Relaxed structures: PbMg4S3Se2

In PbMg4S3Se2, a fraction x of the S atoms was replaced by Te. Every composition used one cell of 10 atoms with 3 of these sites, and the atoms and the lattice relaxed.

PbMg4S3Se2 (C2/m), relaxed in PBEsol (our DFT code):
{"group": "C2/m", "cell": {"a": 12.815, "b": 3.819, "c": 9.514, "beta": 119.35}, "sites": [["Mg", "4i", 0.0859, 0.5, 0.8959], ["Mg", "4i", 0.1968, 0, 0.2921], ["Pb", "2c", 0, 0, 0.5], ["S", "2a", 0, 0, 0], ["S", "4i", 0.1105, 0.5, 0.3835], ["Se", "4i", 0.2096, 0, 0.8185]]}

PbMg4S3Se2 (C2/m), relaxed in SOGGA (VASP):
{"group": "C2/m", "cell": {"a": 12.77, "b": 3.805, "c": 9.472, "beta": 119.42}, "sites": [["Mg", "4i", 0.0852, 0.5, 0.8951], ["Mg", "4i", 0.1979, 0, 0.2931], ["Pb", "2c", 0, 0, 0.5], ["S", "2a", 0, 0, 0], ["S", "4i", 0.1112, 0.5, 0.3847], ["Se", "4i", 0.2095, 0, 0.8192]]}

PbMg4TeS2Se2 (Cm), relaxed in SOGGA (VASP):
{"group": "Cm", "cell": {"a": 12.834, "b": 3.899, "c": 9.944, "beta": 118.6}, "sites": [["Mg", "2a", 0.0936, 0.5, 0.9124], ["Mg", "2a", 0.1884, 0, 0.275], ["Mg", "2a", 0.3142, 0.5, 0.7552], ["Mg", "2a", 0.4078, 0, 0.1019], ["Pb", "2a", 0.0126, 0, 0.4871], ["S", "2a", 0.0031, 0, 0.0033], ["S", "2a", 0.0964, 0.5, 0.3501], ["Se", "2a", 0.2062, 0, 0.8249], ["Se", "2a", 0.2946, 0.5, 0.1849], ["Te", "2a", 0.3829, 0, 0.6052]]}

PbMg4TeS2Se2 (Cm), relaxed in r2SCAN (our DFT code):
{"group": "Cm", "cell": {"a": 12.941, "b": 3.93, "c": 10.123, "beta": 118.15}, "sites": [["Mg", "2a", 0.097, 0.5, 0.9147], ["Mg", "2a", 0.1849, 0, 0.2732], ["Mg", "2a", 0.3201, 0.5, 0.7621], ["Mg", "2a", 0.4049, 0, 0.1008], ["Pb", "2a", 0.011, 0, 0.486], ["S", "2a", 0.005, 0, 0.0019], ["S", "2a", 0.0908, 0.5, 0.3411], ["Se", "2a", 0.2092, 0, 0.8268], ["Se", "2a", 0.2948, 0.5, 0.1867], ["Te", "2a", 0.3822, 0, 0.6066]]}

PbMg4Te2SSe2 (Cm), relaxed in SOGGA (VASP):
{"group": "Cm", "cell": {"a": 13.409, "b": 4.021, "c": 9.885, "beta": 119.63}, "sites": [["Mg", "2a", 0.1101, 0.5, 0.9032], ["Mg", "2a", 0.197, 0, 0.2979], ["Mg", "2a", 0.2765, 0.5, 0.6911], ["Mg", "2a", 0.4039, 0, 0.1188], ["Pb", "2a", 0.0073, 0, 0.491], ["S", "2a", 0.1127, 0.5, 0.388], ["Se", "2a", 0.2088, 0, 0.8157], ["Se", "2a", 0.2943, 0.5, 0.1871], ["Te", "2a", 0.3915, 0, 0.6081], ["Te", "2a", 0.4978, 0.5, 0.9991]]}

PbMg4Te2SSe2 (Cm), relaxed in r2SCAN (our DFT code):
{"group": "Cm", "cell": {"a": 13.652, "b": 4.057, "c": 9.979, "beta": 119.03}, "sites": [["Mg", "2a", 0.1104, 0.5, 0.9059], ["Mg", "2a", 0.1963, 0, 0.3062], ["Mg", "2a", 0.2782, 0.5, 0.6892], ["Mg", "2a", 0.3892, 0, 0.0965], ["Pb", "2a", 0.0052, 0, 0.4858], ["S", "2a", 0.1215, 0.5, 0.4002], ["Se", "2a", 0.2062, 0, 0.8108], ["Se", "2a", 0.2952, 0.5, 0.185], ["Te", "2a", 0.0024, 0, 0.0086], ["Te", "2a", 0.3955, 0, 0.6119]]}

PbMg4Te3Se2 (C2/m), relaxed in SOGGA (VASP):
{"group": "C2/m", "cell": {"a": 13.744, "b": 4.112, "c": 10.127, "beta": 120.19}, "sites": [["Mg", "4i", 0.1063, 0.5, 0.9009], ["Mg", "4i", 0.2136, 0, 0.2856], ["Pb", "2c", 0, 0, 0.5], ["Se", "4i", 0.2054, 0, 0.8179], ["Te", "2a", 0, 0, 0], ["Te", "4i", 0.1115, 0.5, 0.3871]]}
